Relaxed structures: K2Li2RhO4

In K2Li2RhO4, one O atom in 16 (3-fold site) was replaced by F or Se. All runs used one cell of 36 atoms, in which the atoms and the lattice relaxed.

K2Li2RhO4 (C2/m), spin-polarized, relaxed in HISS:
{"group": "C2/m", "cell": {"a": 11.621, "b": 3.191, "c": 5.987, "beta": 109.22}, "sites": [["K", "4i", 0.1367, 0, 0.5524], ["Li", "4i", 0.1782, 0.5, 0.9919], ["O", "4i", 0.0139, 0.5, 0.7991], ["O", "4i", 0.1815, 0, 0.1409], ["Rh", "2a", 0, 0, 0]]}

F substituting for O (3-fold site) in K2Li2RhO4 (C2/m), 1 in 16, spin-polarized, relaxed in r2SCAN:
36
Lattice="0 6.4994 0 1.9139 3.2497 -5.6353 -11.6886 0 -0.021" pbc="T T T"
Rh -9.772 3.25 -5.655
Li -1.85 3.25 -5.641
Li -0.155 4.873 -5.617
Li -0.155 8.126 -5.617
O -7.877 3.25 -4.85
O -2.031 4.877 -4.816
O -7.893 6.499 -4.838
O -2.031 8.122 -4.816
O 1.364 4.873 -4.49
O -4.473 6.499 -4.532
O 1.364 8.126 -4.49
F -4.592 3.25 -4.378
K -0.517 3.25 -3.124
K -6.423 4.903 -3.123
K -0.52 6.499 -3.115
K -6.423 8.096 -3.123
K -3.378 1.597 -2.508
K -9.252 3.25 -2.548
K -3.378 4.902 -2.508
K -9.269 6.499 -2.532
O -11.132 1.623 -1.168
O -5.256 3.25 -1.181
O -11.132 4.876 -1.168
O -5.285 6.499 -1.149
O -7.735 1.631 -0.839
O -1.875 3.25 -0.82
O -7.735 4.869 -0.839
O -1.879 6.499 -0.818
Li -9.611 1.629 -0.043
Rh -5.824 1.674 -0.046
Rh -11.687 3.25 -0.021
Li -7.934 3.25 -0.017
Li -3.727 3.25 -0.009
Rh -5.824 4.826 -0.046
Li -9.611 4.87 -0.043
Li -7.954 6.499 -0.036

F substituting for O (3-fold site) in K2Li2RhO4 (C2/m), 1 in 16, spin-polarized, relaxed in PBEsol:
36
Lattice="0 6.5037 0 1.9064 3.2519 -5.5957 -11.6499 0 -0.0233" pbc="T T T"
Rh -9.74 3.252 -5.618
Li -1.85 3.252 -5.601
Li -0.145 4.874 -5.587
Li -1.814 6.504 -5.591
Rh 1.906 6.504 -5.595
Li -0.145 8.133 -5.587
O -7.849 3.252 -4.809
O -2.031 4.876 -4.774
O -7.866 6.504 -4.796
O -2.031 8.131 -4.774
O 1.371 4.877 -4.459
O -4.447 6.504 -4.507
O 1.371 8.13 -4.459
F -4.558 3.252 -4.352
K -0.517 3.252 -3.099
K -6.405 4.911 -3.104
K -0.514 6.504 -3.096
K -6.405 8.097 -3.104
K -3.367 1.594 -2.485
K -9.227 3.252 -2.53
K -3.367 4.909 -2.485
K -9.244 6.504 -2.52
O -11.107 1.627 -1.16
O -5.256 3.252 -1.165
O -11.107 4.877 -1.16
O -5.275 6.504 -1.145
O -7.704 1.631 -0.845
O -1.872 3.252 -0.821
O -7.704 4.873 -0.845
O -1.873 6.504 -0.826
Li -9.59 1.63 -0.036
Rh -5.805 1.675 -0.049
Li -7.904 3.252 -0.027
Rh -5.805 4.828 -0.049
Li -9.59 4.874 -0.036
Li -7.918 6.504 -0.044

Se substituting for O (3-fold site) in K2Li2RhO4 (C2/m), 1 in 16, spin-polarized, relaxed in r2SCAN:
36
Lattice="0 6.6279 0 1.9822 3.314 -5.807 -11.7521 0 0.0976" pbc="T T T"
Li -1.864 3.314 -5.701
Li -0.068 4.975 -5.727
Li -0.068 8.28 -5.727
O -7.884 3.314 -4.978
O -1.949 5.02 -5.017
O -1.949 8.236 -5.017
O -7.873 6.628 -4.925
O -4.385 6.628 -4.708
O 1.476 4.974 -4.649
O 1.476 8.282 -4.649
Se -4.415 3.314 -4.291
K -0.583 3.314 -3.157
K -0.543 6.628 -3.243
K -6.541 5.071 -3.083
K -6.541 8.185 -3.083
K -9.364 6.628 -2.572
K -9.304 3.314 -2.532
K -3.337 1.492 -2.321
K -3.337 5.135 -2.321
O -5.256 3.314 -1.239
O -11.208 1.658 -1.075
O -11.208 4.97 -1.075
O -5.294 6.628 -1.136
O -7.775 1.681 -0.811
O -1.857 3.314 -0.786
O -7.775 4.947 -0.811
O -1.85 6.628 -0.744
Li -3.739 3.314 -0.056
Li -8.077 6.628 -0.107
Rh -5.843 1.739 -0.013
Li -7.971 3.314 0.04
Rh -5.843 4.889 -0.013
Li -9.671 1.675 0.05
Rh -11.736 3.314 0.088
Li -9.671 4.953 0.05
Rh -11.732 6.628 0.089

Se substituting for O (3-fold site) in K2Li2RhO4 (C2/m), 1 in 16, spin-polarized, relaxed in PBEsol:
36
Lattice="0 6.6247 0 1.9707 3.3123 -5.7559 -11.7151 0 0.0861" pbc="T T T"
Li -0.065 4.973 -5.686
Li -0.065 8.276 -5.686
Li -1.865 3.312 -5.644
O -1.953 5.019 -4.966
O -1.953 8.23 -4.966
O -7.86 3.312 -4.929
O -7.852 6.625 -4.879
O -4.367 6.625 -4.671
O 1.481 4.969 -4.612
O 1.481 8.281 -4.612
Se -4.392 3.312 -4.256
K -0.556 6.625 -3.205
K -0.586 3.312 -3.132
K -6.513 5.059 -3.068
K -6.513 8.19 -3.068
K -9.341 6.625 -2.557
K -9.269 3.312 -2.529
K -3.343 1.494 -2.301
K -3.343 5.131 -2.301
O -5.243 3.312 -1.249
O -11.185 1.654 -1.073
O -11.185 4.97 -1.073
O -5.293 6.625 -1.125
O -7.744 1.683 -0.819
O -1.85 3.312 -0.79
O -7.744 4.942 -0.819
O -1.853 6.625 -0.754
Li -3.738 3.312 -0.06
Li -8.039 6.625 -0.12
Rh -5.825 1.734 -0.019
Li -7.938 3.312 0.033
Rh -5.825 4.891 -0.019
Li -9.647 1.672 0.051
Rh -11.698 3.312 0.077
Li -9.647 4.952 0.051
Rh -11.696 6.625 0.077
